Relaxed structures: HfZr3N4

In HfZr3N4, every Hf atom was replaced by Ti or Ru. Each began in the structure of HfZr3N4, and the atoms and the lattice relaxed within its symmetry.

HfZr3N4 (I4/mmm), relaxed in r2SCAN (our DFT code):
{"group": "I4/mmm", "cell": {"a": 4.57, "c": 9.147}, "sites": [["Hf", "2a", 0, 0, 0], ["N", "4c", 0, 0.5, 0], ["N", "4e", 0, 0, 0.2457], ["Zr", "2b", 0, 0, 0.5], ["Zr", "4d", 0, 0.5, 0.25]]}

TiZr3N4 (I4/mmm), relaxed in PBEsol (our DFT code):
{"group": "I4/mmm", "cell": {"a": 4.486, "c": 8.945}, "sites": [["N", "4c", 0, 0.5, 0], ["N", "4e", 0, 0, 0.2448], ["Ti", "2a", 0, 0, 0], ["Zr", "2b", 0, 0, 0.5], ["Zr", "4d", 0, 0.5, 0.25]]}

TiZr3N4 (I4/mmm), relaxed in PBE (VASP):
{"group": "I4/mmm", "cell": {"a": 4.531, "c": 9.037}, "sites": [["N", "4c", 0, 0.5, 0], ["N", "4e", 0, 0, 0.2458], ["Ti", "2a", 0, 0, 0], ["Zr", "2b", 0, 0, 0.5], ["Zr", "4d", 0, 0.5, 0.25]]}

RuZr3N4 (I4/mmm), unstable to distortion according to a learned potential, relaxed in PBE (VASP):
{"group": "I4/mmm", "cell": {"a": 4.578, "c": 8.915}, "sites": [["N", "4c", 0, 0.5, 0], ["N", "4e", 0, 0, 0.252], ["Ru", "2a", 0, 0, 0], ["Zr", "2b", 0, 0, 0.5], ["Zr", "4d", 0, 0.5, 0.25]]}

RuZr3N4 (I4/mmm), unstable to distortion according to a learned potential, relaxed in r2SCAN (our DFT code):
{"group": "I4/mmm", "cell": {"a": 4.56, "c": 8.914}, "sites": [["N", "4c", 0, 0.5, 0], ["N", "4e", 0, 0, 0.2523], ["Ru", "2a", 0, 0, 0], ["Zr", "2b", 0, 0, 0.5], ["Zr", "4d", 0, 0.5, 0.25]]}

RuZr3N4 (I4/mmm), held on the lattice of HfZr3N4, relaxed in PBEsol (our DFT code):
{"group": "I4/mmm", "cell": {"a": 4.539, "c": 9.083}, "sites": [["N", "4c", 0, 0.5, 0], ["N", "4e", 0, 0, 0.2529], ["Ru", "2a", 0, 0, 0], ["Zr", "2b", 0, 0, 0.5], ["Zr", "4d", 0, 0.5, 0.25]]}

RuZr3N4 (I4/mmm), held on the lattice of HfZr3N4, relaxed in PBE (VASP):
{"group": "I4/mmm", "cell": {"a": 4.58, "c": 9.167}, "sites": [["N", "4c", 0, 0.5, 0], ["N", "4e", 0, 0, 0.2545], ["Ru", "2a", 0, 0, 0], ["Zr", "2b", 0, 0, 0.5], ["Zr", "4d", 0, 0.5, 0.25]]}

RuZr3N4 (I4/mmm), held on the lattice of HfZr3N4, relaxed in r2SCAN (our DFT code):
{"group": "I4/mmm", "cell": {"a": 4.57, "c": 9.147}, "sites": [["N", "4c", 0, 0.5, 0], ["N", "4e", 0, 0, 0.254], ["Ru", "2a", 0, 0, 0], ["Zr", "2b", 0, 0, 0.5], ["Zr", "4d", 0, 0.5, 0.25]]}
